Relaxed structures: WGeSi

Hydrostatic pressure was applied to WGeSi. The atoms and the lattice relaxed at each pressure.

WGeSi (I4mm), relaxed in r2SCAN:
{"group": "I4mm", "cell": {"a": 3.268, "c": 7.993}, "sites": [["Ge", "2a", 0, 0, 0.665], ["Si", "2a", 0, 0, 0.3382], ["W", "2a", 0, 0, 0.9967]]}

WGeSi (I4mm), at 3 GPa, relaxed in r2SCAN:
{"group": "I4mm", "cell": {"a": 3.252, "c": 7.96}, "sites": [["Ge", "2a", 0, 0, 0.6652], ["Si", "2a", 0, 0, 0.3379], ["W", "2a", 0, 0, 0.9968]]}

WGeSi (I4mm), at 3 GPa, relaxed in PBEsol:
{"group": "I4mm", "cell": {"a": 3.238, "c": 7.973}, "sites": [["Ge", "2a", 0, 0, 0.6658], ["Si", "2a", 0, 0, 0.3373], ["W", "2a", 0, 0, 0.9969]]}

WGeSi (I4mm), at 6 GPa, relaxed in r2SCAN:
{"group": "I4mm", "cell": {"a": 3.237, "c": 7.929}, "sites": [["Ge", "2a", 0, 0, 0.6655], ["Si", "2a", 0, 0, 0.3376], ["W", "2a", 0, 0, 0.9969]]}

WGeSi (I4mm), at 6 GPa, relaxed in PBEsol:
{"group": "I4mm", "cell": {"a": 3.223, "c": 7.941}, "sites": [["Ge", "2a", 0, 0, 0.666], ["Si", "2a", 0, 0, 0.337], ["W", "2a", 0, 0, 0.997]]}

WGeSi (I4mm), at 12 GPa, relaxed in r2SCAN:
{"group": "I4mm", "cell": {"a": 3.209, "c": 7.874}, "sites": [["Ge", "2a", 0, 0, 0.6659], ["Si", "2a", 0, 0, 0.3371], ["W", "2a", 0, 0, 0.9971]]}

WGeSi (I4mm), at 12 GPa, relaxed in PBEsol:
{"group": "I4mm", "cell": {"a": 3.196, "c": 7.884}, "sites": [["Ge", "2a", 0, 0, 0.6663], ["Si", "2a", 0, 0, 0.3365], ["W", "2a", 0, 0, 0.9972]]}
